Orthorhombic AgCuHgSnSe4 from first principles

AgCuHgSnSe4 was derived from AgCuHgSnSe4 (I-4) by rearranging the Cu and Sn atoms into a pattern of space group Aem2.

How was it computed?
Structure relaxed by r2SCAN in the program VASP. Also run on that structure: the hybrid HSE06 (VASP). Relaxed separately: PBEsol (VASP).

Computing times, on virtual CPUs of a shared Intel Xeon server
Method | k-points | One run
r2SCAN (VASP) | 4×4×4 | not given
r2SCAN (GPAW) | 4×4×4 | 6.4 min on 8 CPUs
PBEsol (VASP) | 4×4×4 | not given
MS0 (VASP) | 4×4×4 | not given
HSEsol (VASP) | 3×3×2 | not given
HSE06 (VASP) | 4×4×4 | not given
One run is the wall time to compute the 16-atom cell from scratch, at fixed geometry with those k-points, plus any analysis of its bands, orbitals and charges, which differs between methods. HSE06 (VASP) takes its exact exchange from every second k-point along each axis.

HSE06 tends to make a metal's bands too wide and its moments too large, so a GGA is often nearer to measurement. The density of states is a broadened average over interpolated bands, and can be 20% or more from the value at the Fermi level itself.

What does the calculation predict?
Property | r2SCAN | HSE06 | PBEsol
Formation energy (eV/atom) | −0.248 | n/a | −0.175
Volume per atom (Å³) | 26.64 | n/a | 25.92
Density of states within 0.4 eV of E_F (states/eV per atom) | 0.22 | 0.09 | 0.29

It has no band gap in r2SCAN, and the states at the Fermi level are mainly Se p and Cu d. It has none in HSE06 either.

What is known of its stability?
At 0 K, the machine-learned potential SevenNet-0 finds no imaginary vibration at the zone centre. In r2SCAN another ordering, of space group C2, lies 53 meV/atom lower.

Where are the atoms?
The crystal is orthorhombic (Aem2). Its primitive cell in extended XYZ format, in Å:
16
Lattice="-2.9422 2.9422 6.1586 2.9422 -2.9422 6.1586 5.882 5.882 0" pbc="T T T"
Cu 2.942 -0.001 3.197
Cu -0.001 2.942 3.197
Sn 5.883 2.94 9.111
Sn 2.94 5.883 9.111
Se -1.416 1.627 7.828
Se 4.256 1.414 7.828
Se 1.564 1.564 4.371
Se 4.341 4.341 10.737
Se 1.414 4.256 7.828
Se 1.627 -1.416 7.828
Se 1.377 1.377 10.53
Se 4.482 4.482 4.578
Ag 0.011 0.011 12.253
Ag 2.93 2.93 6.095
Hg 0.364 0.364 6.261
Hg 2.577 2.577 0.102